Relaxed structures from a DFT study of B on Ga's site in Ga2O3 (R-3c)

They can include metastable forms and reference structures, such as a clean host or a free molecule. Learned potentials proposed many of the starting structures, and made any amorphous part.

A periodic cell (BGa75O114, charge +3, atomic moments summing to 0.9 μB), relaxed in r2SCAN:
190
Lattice="7.4783 10.0743 4.4812 12.4638 -1.4392 -4.4812 -4.9855 11.5135 -4.4812" pbc="T T T"
O 8.291 11.535 -7.733
O 8.357 8.534 -7.626
O 7.305 10.628 -7.373
B 7.922 9.465 -6.631
Ga 7.503 7.054 -6.413
Ga 10.018 11.497 -6.413
Ga 4.98 11.634 -6.317
O 6.883 8.818 -5.761
O 8.951 9.992 -5.701
O 4.124 10.064 -5.696
O 9.214 4.45 -5.611
O 6.493 5.714 -5.597
O 11.494 5.761 -5.604
O 9.228 7.036 -5.573
O 4.272 7.08 -5.622
O 1.786 8.775 -5.608
O 11.705 8.762 -5.608
O 1.802 11.376 -5.616
O 11.716 11.369 -5.594
O 9.209 13.034 -5.619
O 4.202 13.145 -5.576
O 6.492 14.398 -5.608
O 11.472 14.357 -5.62
O 9.202 15.661 -5.609
O 6.637 11.451 -5.421
Ga 7.489 4.286 -4.759
Ga 12.478 4.339 -4.788
Ga 0.029 8.636 -4.784
Ga 5.005 8.642 -4.778
Ga 12.475 12.943 -4.766
Ga 2.473 12.97 -4.753
Ga 9.921 17.229 -4.789
Ga 10.003 8.582 -4.729
Ga 7.502 13.02 -4.736
Ga 12.402 1.512 -4.255
Ga 12.399 18.506 -4.328
Ga 9.973 5.738 -4.18
Ga 4.994 5.752 -4.182
Ga -2.456 10.078 -4.18
Ga 2.496 10.078 -4.182
Ga 12.475 10.062 -4.181
Ga 4.981 14.416 -4.162
Ga 9.995 14.378 -4.186
Ga 7.474 10.121 -4.114
O 8.579 -0.045 -3.375
O 8.246 2.99 -3.356
O 13.208 2.998 -3.373
O 5.977 4.318 -3.357
O 10.958 4.304 -3.373
O 3.265 5.631 -3.361
O 8.239 5.617 -3.357
O 13.226 5.621 -3.357
O 0.772 7.333 -3.368
O 5.779 7.349 -3.418
O -1.494 8.637 -3.36
O 3.493 8.644 -3.382
O 8.455 8.649 -3.386
O 13.453 8.628 -3.356
O 5.741 9.934 -3.376
O 10.719 9.939 -3.38
O 0.76 9.952 -3.37
O 3.264 11.639 -3.374
O 13.222 11.632 -3.357
O -1.755 11.678 -3.366
O 8.271 11.652 -3.352
O 10.965 12.945 -3.359
O 0.974 12.953 -3.36
O -1.803 14.218 -3.391
O 8.257 14.265 -3.357
O 13.229 14.258 -3.363
O 5.756 15.971 -3.352
O 10.741 15.961 -3.378
O 15.723 15.968 -3.373
O 8.48 17.276 -3.358
O 13.472 17.268 -3.365
O 10.775 18.571 -3.374
O 10.718 1.246 -3.339
O 10.728 7.313 -3.342
O 5.969 12.972 -3.333
O 3.249 14.261 -3.343
Ga 5.01 2.877 -2.543
Ga 9.971 2.903 -2.523
Ga 14.939 2.865 -2.549
Ga -2.459 7.199 -2.535
Ga 2.506 7.2 -2.543
Ga 7.496 7.195 -2.535
Ga 12.473 7.193 -2.527
Ga 0.011 11.508 -2.533
Ga 4.987 11.523 -2.521
Ga 9.998 11.51 -2.513
Ga 14.952 11.513 -2.547
Ga 2.503 15.829 -2.537
Ga 7.492 15.836 -2.528
Ga 12.458 15.807 -2.532
Ga 10.023 20.134 -2.55
Ga 5.039 -0.03 -1.96
Ga 12.453 4.322 -1.953
Ga 0.018 8.636 -1.95
Ga 17.449 12.984 -1.987
Ga -0.009 17.222 -1.981
Ga 2.496 4.314 -1.946
Ga 7.484 4.325 -1.933
Ga 4.995 8.635 -1.945
Ga 9.987 8.637 -1.926
Ga 14.967 8.621 -1.944
Ga 12.473 12.947 -1.937
Ga 2.496 12.953 -1.935
Ga 7.495 12.95 -1.92
Ga 4.996 17.278 -1.938
Ga 9.992 17.258 -1.942
O 16.652 5.84 -1.181
O 4.295 1.552 -1.139
O 1.496 2.844 -1.097
O 6.501 2.889 -1.115
O -0.76 4.195 -1.139
O 4.223 4.167 -1.112
O 9.22 4.206 -1.114
O 1.745 5.881 -1.126
O 6.719 5.897 -1.126
O 11.718 5.891 -1.112
O 4.017 7.196 -1.131
O 8.994 7.206 -1.117
O 13.992 7.189 -1.117
O 1.753 8.502 -1.123
O 6.729 8.509 -1.123
O 11.724 8.507 -1.114
O 16.75 8.485 -1.058
O 4.24 10.202 -1.117
O 9.226 10.198 -1.107
O 14.24 10.191 -1.1
O 1.52 11.508 -1.119
O 6.511 11.503 -1.119
O 11.498 11.504 -1.114
O 16.453 11.565 -1.141
O 4.235 12.819 -1.115
O 9.228 12.816 -1.103
O 14.203 12.81 -1.117
O 1.737 14.517 -1.118
O 6.74 14.525 -1.115
O 11.712 14.521 -1.121
O 4.008 15.842 -1.117
O 9.009 15.83 -1.119
O 1.719 17.12 -1.127
O 6.738 17.15 -1.122
O 4.226 18.861 -1.074
O 6.511 20.155 -1.116
Ga 2.587 1.433 -0.399
Ga 17.391 10.159 -0.395
Ga 4.983 5.746 -0.315
Ga 9.979 5.766 -0.288
Ga 2.499 10.071 -0.295
Ga 7.491 10.067 -0.288
Ga 12.485 10.07 -0.296
Ga 4.996 14.396 -0.315
Ga 9.985 14.389 -0.288
Ga 2.492 18.651 -0.319
Ga 4.983 2.882 0.298
Ga 2.495 7.188 0.29
Ga 7.487 7.193 0.291
Ga 12.469 7.198 0.303
Ga 4.992 11.513 0.29
Ga 9.986 11.508 0.304
Ga 14.964 11.506 0.301
Ga 2.499 15.806 0.289
Ga 7.496 15.838 0.292
O 5.743 4.441 1.116
O 3.47 5.736 1.103
O 8.466 5.766 1.134
O 5.754 7.057 1.124
O 10.732 7.073 1.134
O 3.256 8.764 1.126
O 13.26 8.757 1.121
O 5.976 10.075 1.144
O 10.967 10.072 1.137
O 3.27 11.371 1.147
O 8.241 11.374 1.146
O 13.249 11.368 1.125
O 5.75 13.075 1.123
O 10.736 13.073 1.139
O 3.483 14.384 1.107
O 8.474 14.393 1.127
O 5.753 15.705 1.11
O 8.231 8.762 1.155
Ga 4.997 8.623 1.882
Ga 9.982 8.64 1.949
Ga 7.486 12.956 1.911
Ga 7.478 10.072 2.55
O 9.198 9.958 3.417
O 6.695 11.612 3.419
O 6.512 8.641 3.455

A periodic cell (BGa31O48, charge +4), relaxed in HSE06:
80
Lattice="-4.9855 -8.6352 0 -9.971 0 0 -4.9855 -2.8784 -8.9624" pbc="T T T"
Ga -7.582 -4.539 -8.84
Ga -15.007 -8.625 -8.687
Ga -10.084 -8.564 -8.738
Ga -12.515 -4.275 -8.665
O -13.956 -10.109 -7.918
O -16.767 -8.8 -7.881
O -11.804 -8.807 -7.876
O -9.257 -7.062 -7.88
O -14.228 -7.041 -7.881
O -6.504 -5.757 -7.864
O -11.511 -5.721 -7.883
O -9.217 -4.45 -7.901
O -11.756 -2.696 -7.863
O -9.269 -9.984 -7.572
O -14.146 -4.299 -7.611
Ga -9.983 -2.912 -7.071
O -10.219 -10.773 -7.027
Ga -7.531 -7.214 -7.046
Ga -12.458 -7.144 -7.048
Ga -9.962 -5.76 -6.456
B -4.523 -3.525 -6.508
Ga -17.385 -10.082 -6.419
Ga -12.656 -9.918 -6.443
Ga -14.97 -5.902 -6.438
O -10.772 -10.182 -5.79
O -8.357 -2.883 -5.765
O -10.953 -7.199 -5.651
O -5.55 -4.147 -5.68
O -15.675 -10.223 -5.615
O -8.223 -8.538 -5.616
O -13.295 -8.442 -5.596
O -15.967 -7.241 -5.614
O -13.22 -5.912 -5.61
O -8.216 -5.876 -5.644
O -10.704 -4.187 -5.641
O -13.472 -2.969 -5.641
Ga -9.919 -8.522 -4.767
Ga -12.399 -4.397 -4.768
Ga -7.495 -4.295 -4.825
Ga -14.993 -8.642 -4.721
Ga -12.495 -7.214 -4.2
Ga -7.457 -7.169 -4.214
Ga -10 -2.87 -4.203
Ga -4.956 -2.934 -4.007
O -11.474 -8.664 -3.452
O -9.184 -7.324 -3.372
O -11.72 -5.654 -3.37
O -6.717 -5.588 -3.431
O -3.994 -4.378 -3.352
O -8.992 -4.283 -3.416
O -11.73 -3.021 -3.401
O -6.735 -2.981 -3.433
O -9.232 -1.321 -3.362
O -4.232 -1.312 -3.422
O -6.508 -8.627 -3.346
O -14.22 -7.343 -3.329
Ga -5.024 -5.791 -2.573
Ga -9.974 -5.743 -2.601
Ga -2.483 -1.451 -2.628
Ga -7.502 -1.407 -2.559
Ga -9.959 -8.662 -1.966
Ga -7.521 -4.255 -1.997
Ga -14.984 -8.635 -1.905
Ga -12.516 -4.377 -1.949
O -10.68 -7.081 -1.171
O -8.523 -5.673 -1.192
O -5.798 -4.448 -1.169
O -3.335 -2.791 -1.213
O -6.004 -1.423 -1.172
O -8.212 -8.786 -1.093
O -13.255 -8.739 -1.085
O -5.813 -7.102 -1.059
O -13.505 -5.814 -1.076
O -10.789 -4.482 -1.146
O -8.285 -2.707 -1.103
O -10.976 -1.44 -1.052
Ga -7.602 -7.095 -0.481
Ga -12.376 -7.197 -0.429
Ga -10.024 -2.945 -0.372
Ga -5.085 -2.875 -0.326

A periodic cell (BGa31O48, charge +3, net moment 1 μB), relaxed in HSE06:
80
Lattice="-4.9855 -8.6352 0 -9.971 0 0 -4.9855 -2.8784 -8.9624" pbc="T T T"
Ga -10.073 -8.57 -8.753
Ga -7.579 -4.533 -8.836
Ga -14.992 -8.637 -8.675
Ga -12.475 -4.29 -8.668
O -13.911 -10.092 -7.875
O -16.766 -8.805 -7.886
O -14.224 -7.067 -7.866
O -9.253 -7.073 -7.885
O -6.509 -5.769 -7.875
O -11.498 -5.75 -7.87
O -9.207 -4.456 -7.885
O -11.721 -2.706 -7.868
O -11.755 -8.817 -7.835
O -9.191 -10.051 -7.723
O -14.099 -4.409 -7.627
O -10.138 -10.934 -7.35
Ga -9.944 -2.888 -7.063
Ga -12.461 -7.17 -7.025
Ga -7.531 -7.221 -7.045
B -4.548 -3.488 -6.625
Ga -17.392 -10.092 -6.428
Ga -14.965 -5.894 -6.431
Ga -9.981 -5.755 -6.445
Ga -12.496 -9.947 -6.321
O -5.588 -4.133 -5.773
O -13.488 -2.958 -5.713
O -8.37 -2.886 -5.728
O -15.682 -10.22 -5.618
O -8.245 -8.551 -5.638
O -13.28 -8.453 -5.581
O -15.974 -7.242 -5.619
O -10.964 -7.183 -5.626
O -13.23 -5.917 -5.59
O -8.228 -5.885 -5.648
O -10.724 -4.179 -5.634
O -10.826 -10.142 -5.457
Ga -9.97 -8.574 -4.784
Ga -12.448 -4.369 -4.776
Ga -7.495 -4.308 -4.825
Ga -14.99 -8.644 -4.733
Ga -12.502 -7.199 -4.178
Ga -7.485 -7.184 -4.216
Ga -9.999 -2.875 -4.203
Ga -5.029 -2.829 -4.134
O -6.727 -5.593 -3.452
O -6.518 -8.625 -3.354
O -9.207 -7.321 -3.379
O -11.735 -5.628 -3.36
O -9.01 -4.294 -3.411
O -4.036 -4.304 -3.409
O -11.737 -3.005 -3.408
O -6.763 -3.004 -3.387
O -9.242 -1.314 -3.36
O -4.225 -1.294 -3.368
O -11.509 -8.602 -3.336
O -14.239 -7.324 -3.331
Ga -9.98 -5.741 -2.589
Ga -5.018 -5.74 -2.604
Ga -2.492 -1.443 -2.619
Ga -7.511 -1.405 -2.55
Ga -9.965 -8.655 -1.962
Ga -12.51 -4.356 -1.975
Ga -7.525 -4.254 -1.999
Ga -14.997 -8.618 -1.911
O -8.505 -5.682 -1.181
O -5.797 -4.454 -1.17
O -3.327 -2.791 -1.2
O -8.21 -8.776 -1.068
O -13.269 -8.739 -1.075
O -10.673 -7.067 -1.142
O -5.822 -7.084 -1.075
O -13.495 -5.795 -1.114
O -10.783 -4.47 -1.147
O -8.282 -2.71 -1.098
O -5.998 -1.428 -1.144
O -10.974 -1.438 -1.05
Ga -12.389 -7.196 -0.427
Ga -7.591 -7.092 -0.422
Ga -10.011 -2.939 -0.347
Ga -5.075 -2.887 -0.329

A periodic cell (BGa31O48, charge +2), relaxed in HSE06:
80
Lattice="-4.9855 -8.6352 0 -9.971 0 0 -4.9855 -2.8784 -8.9624" pbc="T T T"
Ga -12.276 -4.275 -8.79
Ga -14.94 -8.654 -8.658
Ga -10.009 -8.563 -8.7
Ga -7.365 -4.242 -8.644
O -13.934 -10.102 -7.867
O -16.719 -8.761 -7.881
O -11.754 -8.713 -7.885
O -14.242 -6.991 -7.858
O -9.188 -7.027 -7.86
O -9.131 -4.416 -7.867
O -11.707 -2.71 -7.885
O -9.217 -10.007 -7.762
O -11.481 -5.706 -7.845
O -6.397 -5.676 -7.792
O -6.439 -2.659 -7.793
Ga -12.501 -7.161 -7.056
B -5.163 -2.303 -7.145
Ga -7.472 -7.176 -7.009
Ga -9.947 -2.898 -7.022
O -14.201 -3.506 -6.914
Ga -12.482 -10.073 -6.451
Ga -17.433 -10.049 -6.514
Ga -9.973 -5.794 -6.435
Ga -15.064 -5.733 -6.251
O -10.636 -10.32 -5.792
O -13.429 -3.04 -5.79
O -13.259 -5.894 -5.659
O -15.732 -10.232 -5.637
O -8.234 -8.562 -5.625
O -13.24 -8.532 -5.62
O -15.972 -7.254 -5.583
O -10.964 -7.246 -5.635
O -8.262 -5.947 -5.593
O -10.712 -4.225 -5.627
O -8.454 -2.882 -5.613
O -5.85 -4.348 -5.309
Ga -14.968 -8.682 -4.772
Ga -9.953 -8.694 -4.828
Ga -12.405 -4.445 -4.757
Ga -7.585 -4.375 -4.729
Ga -12.466 -7.273 -4.217
Ga -7.476 -7.244 -4.158
Ga -5.083 -3 -4.192
Ga -9.989 -2.888 -4.208
O -4.242 -1.4 -3.456
O -11.474 -8.7 -3.424
O -14.199 -7.362 -3.373
O -9.215 -7.384 -3.364
O -11.713 -5.698 -3.392
O -3.99 -4.363 -3.366
O -11.733 -3.043 -3.433
O -9.237 -1.335 -3.352
O -6.506 -8.697 -3.347
O -6.792 -5.698 -3.257
O -9.026 -4.321 -3.347
O -6.778 -3.009 -3.302
Ga -9.976 -5.797 -2.563
Ga -5.016 -5.8 -2.57
Ga -2.519 -1.495 -2.574
Ga -7.498 -1.435 -2.584
Ga -9.921 -8.649 -1.982
Ga -12.511 -4.352 -1.972
Ga -14.973 -8.651 -1.936
Ga -7.467 -4.302 -1.913
O -10.7 -7.099 -1.154
O -10.781 -4.511 -1.158
O -5.898 -1.444 -1.158
O -13.215 -8.774 -1.081
O -8.172 -8.769 -1.11
O -5.743 -7.068 -1.142
O -13.458 -5.782 -1.114
O -8.496 -5.719 -1.108
O -5.72 -4.415 -1.119
O -3.184 -2.751 -1.15
O -10.883 -1.463 -1.05
O -8.255 -2.705 -1.022
Ga -12.425 -7.177 -0.391
Ga -7.469 -7.135 -0.356
Ga -10.026 -3.011 -0.381
Ga -4.887 -2.861 -0.312

A periodic cell (BGa31O48), relaxed in HSE06:
80
Lattice="-4.9855 -8.6352 0 -9.971 0 0 -4.9855 -2.8784 -8.9624" pbc="T T T"
Ga -9.987 -8.664 -8.675
Ga -12.477 -4.292 -8.676
Ga -7.444 -4.319 -8.676
Ga -14.954 -8.636 -8.634
O -9.213 -10.323 -7.87
O -14.3 -4.127 -7.869
O -6.391 -2.82 -7.869
O -13.903 -10.089 -7.841
O -16.735 -8.816 -7.84
O -11.71 -8.775 -7.838
O -9.227 -7.1 -7.833
O -14.223 -6.998 -7.838
O -6.484 -5.757 -7.84
O -11.503 -5.731 -7.834
O -9.177 -4.441 -7.834
B -4.983 -2.879 -7.818
O -11.713 -2.74 -7.84
Ga -12.483 -7.177 -7.005
Ga -7.484 -7.224 -7.006
Ga -9.942 -2.871 -7.007
Ga -17.496 -10.172 -6.376
Ga -12.354 -10.071 -6.375
Ga -9.969 -5.759 -6.416
Ga -15.012 -5.669 -6.375
O -15.692 -10.218 -5.615
O -8.253 -8.551 -5.632
O -13.218 -8.489 -5.614
O -15.953 -7.208 -5.614
O -10.966 -7.174 -5.592
O -13.241 -5.851 -5.631
O -8.243 -5.915 -5.593
O -10.697 -4.189 -5.593
O -8.411 -2.878 -5.631
O -10.762 -10.127 -5.46
O -5.789 -4.263 -5.46
O -13.355 -2.887 -5.459
Ga -14.954 -8.638 -4.815
Ga -9.975 -8.616 -4.744
Ga -12.44 -4.323 -4.743
Ga -7.49 -4.335 -4.744
Ga -4.984 -2.88 -4.342
Ga -12.476 -7.193 -4.187
Ga -7.472 -7.211 -4.188
Ga -9.959 -2.869 -4.187
O -6.496 -8.659 -3.38
O -14.217 -7.312 -3.377
O -9.192 -1.298 -3.379
O -11.486 -8.582 -3.308
O -9.197 -7.323 -3.347
O -6.764 -5.66 -3.308
O -11.712 -5.641 -3.345
O -8.997 -4.307 -3.347
O -4.001 -4.323 -3.312
O -11.655 -3.028 -3.307
O -6.724 -3.007 -3.311
O -4.223 -1.307 -3.311
Ga -5.012 -5.741 -2.556
Ga -2.489 -1.472 -2.556
Ga -7.448 -1.423 -2.556
Ga -9.968 -5.758 -2.532
Ga -14.955 -8.637 -1.995
Ga -9.935 -8.663 -1.937
Ga -12.5 -4.336 -1.937
Ga -7.471 -4.278 -1.937
O -8.191 -8.755 -1.066
O -13.209 -8.746 -1.147
O -10.672 -7.082 -1.099
O -5.763 -7.074 -1.147
O -13.453 -5.8 -1.065
O -8.473 -5.706 -1.099
O -10.762 -4.491 -1.099
O -5.747 -4.453 -1.093
O -3.24 -2.758 -1.093
O -8.263 -2.723 -1.066
O -10.934 -1.459 -1.145
O -5.963 -1.432 -1.093
Ga -12.402 -7.216 -0.335
Ga -7.49 -7.136 -0.335
Ga -10.015 -2.923 -0.335
Ga -4.983 -2.88 -0.29

A periodic cell (BGa31O48, charge +1, net moment 1 μB), relaxed in HSE06:
80
Lattice="-4.9855 -8.6352 0 -9.971 0 0 -4.9855 -2.8784 -8.9624" pbc="T T T"
Ga -9.982 -8.668 -8.677
Ga -12.47 -4.292 -8.674
Ga -7.445 -4.317 -8.666
Ga -14.969 -8.646 -8.644
O -9.214 -10.332 -7.875
O -13.906 -10.081 -7.852
O -14.199 -7.016 -7.875
O -16.743 -8.818 -7.849
O -11.703 -8.796 -7.84
O -9.231 -7.1 -7.84
O -6.468 -5.762 -7.838
O -11.5 -5.737 -7.839
O -9.179 -4.437 -7.833
O -14.289 -4.145 -7.825
O -6.374 -2.865 -7.786
B -4.969 -2.891 -7.797
O -11.722 -2.736 -7.832
Ga -12.458 -7.194 -7.012
Ga -7.496 -7.234 -7.022
Ga -9.947 -2.865 -7.016
Ga -14.963 -5.775 -6.478
Ga -17.51 -10.183 -6.371
Ga -12.343 -10.067 -6.379
Ga -9.978 -5.752 -6.426
O -15.701 -10.216 -5.617
O -8.26 -8.55 -5.637
O -13.214 -8.49 -5.621
O -15.949 -7.216 -5.638
O -10.968 -7.175 -5.598
O -13.249 -5.854 -5.645
O -8.249 -5.904 -5.603
O -10.705 -4.182 -5.593
O -8.409 -2.868 -5.646
O -10.76 -10.158 -5.429
O -5.793 -4.35 -5.402
O -13.396 -2.889 -5.444
Ga -14.95 -8.638 -4.817
Ga -12.451 -4.325 -4.758
Ga -9.98 -8.605 -4.746
Ga -7.615 -4.315 -4.716
Ga -12.475 -7.195 -4.189
Ga -7.472 -7.214 -4.213
Ga -10.003 -2.846 -4.187
Ga -4.946 -2.801 -4.224
O -6.494 -8.644 -3.384
O -14.215 -7.308 -3.382
O -9.188 -7.307 -3.354
O -11.727 -5.629 -3.356
O -6.713 -5.617 -3.407
O -9.196 -1.295 -3.382
O -11.479 -8.576 -3.31
O -9.019 -4.281 -3.338
O -4.025 -4.311 -3.323
O -11.679 -3.015 -3.303
O -6.727 -3.004 -3.323
O -4.206 -1.269 -3.283
Ga -7.452 -1.405 -2.556
Ga -9.98 -5.756 -2.542
Ga -4.998 -5.746 -2.54
Ga -2.472 -1.45 -2.533
Ga -14.95 -8.625 -2.002
Ga -9.932 -8.65 -1.922
Ga -12.505 -4.329 -1.941
Ga -7.466 -4.247 -1.924
O -5.775 -7.07 -1.153
O -13.215 -8.746 -1.141
O -10.673 -7.075 -1.104
O -13.459 -5.798 -1.073
O -8.462 -5.691 -1.138
O -10.766 -4.495 -1.111
O -5.748 -4.454 -1.104
O -3.237 -2.754 -1.09
O -8.265 -2.707 -1.07
O -10.929 -1.441 -1.134
O -5.963 -1.431 -1.097
O -8.182 -8.747 -1.05
Ga -7.509 -7.112 -0.352
Ga -10.019 -2.93 -0.382
Ga -12.405 -7.215 -0.335
Ga -4.979 -2.878 -0.289

A periodic cell (BGa31O48, charge +4), relaxed in DD-RSH-CAM:
80
Lattice="-4.9855 -8.6352 0 -9.971 0 0 -4.9855 -2.8784 -8.9624" pbc="T T T"
Ga -7.591 -4.553 -8.853
Ga -15.009 -8.623 -8.694
Ga -10.085 -8.57 -8.735
Ga -12.515 -4.273 -8.668
O -13.957 -10.107 -7.92
O -16.768 -8.8 -7.881
O -11.808 -8.807 -7.878
O -9.259 -7.061 -7.879
O -14.23 -7.039 -7.882
O -6.505 -5.76 -7.872
O -11.512 -5.722 -7.884
O -9.22 -4.455 -7.906
O -11.755 -2.693 -7.862
O -9.263 -9.966 -7.553
O -14.139 -4.297 -7.594
Ga -9.98 -2.915 -7.066
O -10.207 -10.763 -6.999
Ga -7.529 -7.212 -7.041
Ga -12.46 -7.141 -7.043
Ga -12.661 -9.913 -6.452
Ga -9.96 -5.759 -6.463
B -4.512 -3.522 -6.497
Ga -17.386 -10.075 -6.425
Ga -14.965 -5.896 -6.447
O -10.761 -10.179 -5.817
O -8.357 -2.877 -5.761
O -10.951 -7.199 -5.651
O -5.536 -4.14 -5.673
O -15.677 -10.223 -5.616
O -8.216 -8.526 -5.609
O -13.292 -8.442 -5.595
O -15.963 -7.232 -5.615
O -13.216 -5.915 -5.61
O -8.214 -5.873 -5.646
O -10.701 -4.184 -5.641
O -13.464 -2.973 -5.636
Ga -9.913 -8.513 -4.759
Ga -12.394 -4.4 -4.763
Ga -7.506 -4.293 -4.813
Ga -14.993 -8.639 -4.72
Ga -12.497 -7.213 -4.205
Ga -7.454 -7.167 -4.222
Ga -10.003 -2.865 -4.204
Ga -4.952 -2.943 -4.004
O -11.473 -8.661 -3.45
O -6.506 -8.629 -3.35
O -9.183 -7.322 -3.372
O -11.719 -5.655 -3.372
O -6.719 -5.587 -3.427
O -8.994 -4.28 -3.415
O -11.732 -3.022 -3.404
O -6.733 -2.985 -3.431
O -9.231 -1.318 -3.364
O -4.234 -1.314 -3.424
O -14.222 -7.345 -3.33
O -3.995 -4.384 -3.346
Ga -5.025 -5.794 -2.563
Ga -9.975 -5.744 -2.596
Ga -7.501 -1.408 -2.554
Ga -2.484 -1.45 -2.628
Ga -9.965 -8.663 -1.97
Ga -12.521 -4.381 -1.957
Ga -7.522 -4.256 -1.999
Ga -14.987 -8.638 -1.912
O -10.683 -7.081 -1.17
O -8.527 -5.675 -1.195
O -5.802 -4.454 -1.164
O -3.341 -2.798 -1.216
O -6.007 -1.425 -1.174
O -8.216 -8.789 -1.1
O -13.256 -8.744 -1.086
O -5.815 -7.101 -1.061
O -13.506 -5.819 -1.074
O -10.794 -4.488 -1.148
O -8.288 -2.707 -1.102
O -10.983 -1.45 -1.063
Ga -7.607 -7.095 -0.487
Ga -12.376 -7.202 -0.426
Ga -10.029 -2.953 -0.377
Ga -5.091 -2.88 -0.322

A periodic cell (BGa31O48, charge +3, net moment 1 μB), relaxed in DD-RSH-CAM:
80
Lattice="-4.9855 -8.6352 0 -9.971 0 0 -4.9855 -2.8784 -8.9624" pbc="T T T"
Ga -10.092 -8.561 -8.783
Ga -7.584 -4.546 -8.842
Ga -14.984 -8.643 -8.672
Ga -12.467 -4.29 -8.67
O -13.912 -10.089 -7.887
O -16.764 -8.806 -7.89
O -14.221 -7.073 -7.866
O -9.257 -7.086 -7.884
O -11.496 -5.757 -7.874
O -6.504 -5.774 -7.874
O -9.205 -4.459 -7.883
O -11.711 -2.697 -7.876
O -11.741 -8.821 -7.811
O -9.218 -10.073 -7.729
O -14.073 -4.425 -7.626
O -10.087 -10.98 -7.453
Ga -9.921 -2.883 -7.058
Ga -12.459 -7.176 -7.01
Ga -7.534 -7.226 -7.046
B -4.501 -3.524 -6.615
Ga -9.982 -5.756 -6.453
Ga -17.36 -10.092 -6.441
Ga -14.966 -5.9 -6.447
Ga -12.437 -9.939 -6.266
O -5.542 -4.12 -5.788
O -8.23 -5.887 -5.651
O -13.458 -2.96 -5.747
O -8.35 -2.883 -5.741
O -15.667 -10.216 -5.612
O -8.243 -8.558 -5.647
O -13.277 -8.451 -5.563
O -15.975 -7.244 -5.625
O -10.964 -7.173 -5.618
O -13.233 -5.918 -5.59
O -10.721 -4.173 -5.635
O -10.82 -10.116 -5.382
Ga -9.975 -8.573 -4.775
Ga -12.447 -4.366 -4.777
Ga -7.545 -4.311 -4.787
Ga -14.986 -8.636 -4.724
Ga -12.504 -7.198 -4.176
Ga -7.489 -7.192 -4.232
Ga -10.019 -2.864 -4.201
Ga -5.064 -2.797 -4.163
O -6.737 -5.594 -3.457
O -6.519 -8.624 -3.354
O -9.205 -7.319 -3.388
O -11.746 -5.62 -3.364
O -9.028 -4.293 -3.412
O -4.047 -4.281 -3.416
O -11.747 -2.998 -3.407
O -6.783 -3.014 -3.376
O -9.248 -1.313 -3.351
O -11.528 -8.576 -3.284
O -14.249 -7.312 -3.329
O -4.224 -1.29 -3.346
Ga -9.991 -5.751 -2.582
Ga -5.027 -5.717 -2.629
Ga -2.497 -1.436 -2.609
Ga -7.516 -1.401 -2.539
Ga -9.97 -8.662 -1.971
Ga -12.522 -4.352 -1.986
Ga -7.53 -4.252 -1.993
Ga -15.002 -8.606 -1.914
O -8.507 -5.674 -1.18
O -5.797 -4.451 -1.181
O -3.334 -2.807 -1.191
O -8.214 -8.786 -1.067
O -13.279 -8.734 -1.057
O -10.66 -7.064 -1.149
O -5.84 -7.091 -1.054
O -13.502 -5.799 -1.117
O -10.79 -4.475 -1.149
O -8.29 -2.712 -1.097
O -10.979 -1.44 -1.056
O -6.006 -1.434 -1.142
Ga -12.37 -7.19 -0.452
Ga -7.611 -7.097 -0.413
Ga -10.019 -2.951 -0.361
Ga -5.073 -2.886 -0.322

A periodic cell (BGa31O48, charge +2), relaxed in DD-RSH-CAM:
80
Lattice="-4.9855 -8.6352 0 -9.971 0 0 -4.9855 -2.8784 -8.9624" pbc="T T T"
Ga -12.253 -4.277 -8.81
Ga -14.938 -8.656 -8.668
Ga -10.012 -8.564 -8.704
Ga -7.358 -4.244 -8.647
O -13.936 -10.102 -7.865
O -16.719 -8.767 -7.882
O -11.758 -8.708 -7.889
O -14.24 -6.997 -7.866
O -9.189 -7.026 -7.864
O -9.126 -4.416 -7.87
O -11.71 -2.712 -7.887
O -11.477 -5.708 -7.848
O -6.395 -5.679 -7.785
O -6.44 -2.647 -7.78
O -9.23 -9.993 -7.748
B -10.155 -10.917 -7.126
Ga -12.502 -7.158 -7.055
Ga -7.478 -7.183 -7.002
Ga -9.947 -2.9 -7.02
O -14.221 -3.472 -6.881
Ga -12.488 -10.07 -6.458
Ga -17.433 -10.049 -6.518
Ga -9.974 -5.795 -6.444
Ga -15.076 -5.736 -6.243
O -10.644 -10.306 -5.785
O -13.439 -3.024 -5.779
O -13.264 -5.888 -5.666
O -15.731 -10.234 -5.639
O -8.232 -8.558 -5.623
O -13.244 -8.531 -5.618
O -15.977 -7.256 -5.579
O -10.966 -7.243 -5.637
O -8.263 -5.947 -5.596
O -10.717 -4.224 -5.632
O -8.461 -2.882 -5.613
O -5.856 -4.354 -5.296
Ga -14.971 -8.684 -4.767
Ga -9.952 -8.691 -4.824
Ga -12.409 -4.441 -4.757
Ga -7.592 -4.377 -4.725
Ga -12.465 -7.275 -4.228
Ga -7.477 -7.245 -4.158
Ga -5.082 -3.003 -4.193
Ga -9.993 -2.891 -4.217
O -4.244 -1.398 -3.452
O -11.475 -8.7 -3.423
O -14.199 -7.365 -3.376
O -9.217 -7.385 -3.364
O -11.714 -5.698 -3.398
O -3.991 -4.368 -3.364
O -9.026 -4.322 -3.355
O -11.734 -3.044 -3.433
O -9.241 -1.336 -3.356
O -6.505 -8.701 -3.346
O -6.792 -5.701 -3.254
O -6.777 -3.011 -3.3
Ga -9.975 -5.794 -2.559
Ga -5.016 -5.807 -2.56
Ga -2.519 -1.498 -2.57
Ga -7.503 -1.436 -2.591
Ga -9.914 -8.648 -1.987
Ga -12.509 -4.357 -1.981
Ga -14.972 -8.655 -1.939
Ga -7.463 -4.306 -1.919
O -10.696 -7.098 -1.155
O -10.78 -4.515 -1.162
O -3.181 -2.755 -1.157
O -5.886 -1.446 -1.163
O -13.207 -8.777 -1.089
O -8.165 -8.769 -1.106
O -5.739 -7.071 -1.142
O -13.454 -5.787 -1.116
O -8.493 -5.723 -1.113
O -5.714 -4.417 -1.117
O -8.248 -2.707 -1.028
O -10.876 -1.465 -1.04
Ga -12.419 -7.18 -0.391
Ga -7.465 -7.133 -0.35
Ga -10.02 -3.021 -0.379
Ga -4.875 -2.864 -0.306
